Relaxed structures: SnMoSe4

In SnMoSe4, one Sn atom in 4 was replaced by In, Sb or Bi. All runs used one cell of 24 atoms, in which the atoms and the lattice relaxed.

Bi substituting for Sn in SnMoSe4 (P-6m2), 1 in 4, relaxed in rev-vdW-DF2 (VASP):
{"group": "P-6m2", "cell": {"a": 6.987, "c": 13.206}, "sites": [["Bi", "1b", 0, 0, 0.5], ["Mo", "1e", "2/3", "1/3", 0], ["Mo", "3j", 0.1666, 0.3332, 0], ["Se", "2g", 0, 0, 0.1223], ["Se", "2i", "2/3", "1/3", 0.3593], ["Se", "6n", 0.1725, 0.345, 0.3534], ["Se", "6n", 0.5001, 0.0002, 0.1222], ["Sn", "3k", 0.0015, 0.5007, 0.5]]}
